Relaxed structures: H2MgO2

In a sheet of H2MgO2, a fraction x of the Mg atoms was replaced by Mn. Every composition used one cell of 10 atoms with 2 of these sites, and the atoms and the in-plane lattice relaxed.

A sheet of H2MgO2, relaxed in PBEsol (our DFT code):
10
Lattice="0 5.4516 0 -3.1475 0 0 0 0 17.0295" pbc="T T F"
H -1.574 0.909 6.521
H 0 3.634 6.521
O -1.574 0.909 7.486
O 0 3.634 7.486
Mg 0 0 8.515
Mg -1.574 2.726 8.515
O 0 1.817 9.543
O -1.574 4.543 9.543
H 0 1.817 10.508
H -1.574 4.543 10.508

A sheet of H2MgO2, relaxed in r2SCAN (VASP):
10
Lattice="0 5.4107 0 -3.1242 0 0 0 0 17.0295" pbc="T T F"
H -1.562 0.902 6.525
H 0 3.607 6.525
O -1.562 0.902 7.483
O 0 3.607 7.483
Mg 0 0 8.515
Mg -1.562 2.705 8.515
O 0 1.804 9.546
O -1.562 4.509 9.546
H 0 1.803 10.505
H -1.562 4.509 10.505

A sheet of H4MgMnO4, spin-polarized, not the ground state, relaxed in PBEsol (our DFT code):
10
Lattice="0 5.5838 0 -3.2112 0 0 0 0 17.0857" pbc="T T F"
H -1.606 0.977 6.523
H 0 3.682 6.543
O -1.606 0.988 7.491
O 0 3.675 7.51
Mn 0 0 8.543
Mg -1.606 2.792 8.543
O 0 1.909 9.576
O -1.606 4.596 9.595
H 0 1.901 10.543
H -1.606 4.607 10.563

A sheet of H4MgMnO4, spin-polarized, not the ground state, relaxed in r2SCAN (VASP):
10
Lattice="0 5.5888 0 -3.207 0 0 0 0 17.0857" pbc="T T F"
H -1.603 1.005 6.519
H 0 3.664 6.543
O -1.603 1.008 7.48
O 0 3.666 7.503
Mn 0 0 8.543
Mg -1.603 2.794 8.543
O 0 1.923 9.582
O -1.603 4.581 9.605
H 0 1.925 10.543
H -1.603 4.584 10.566
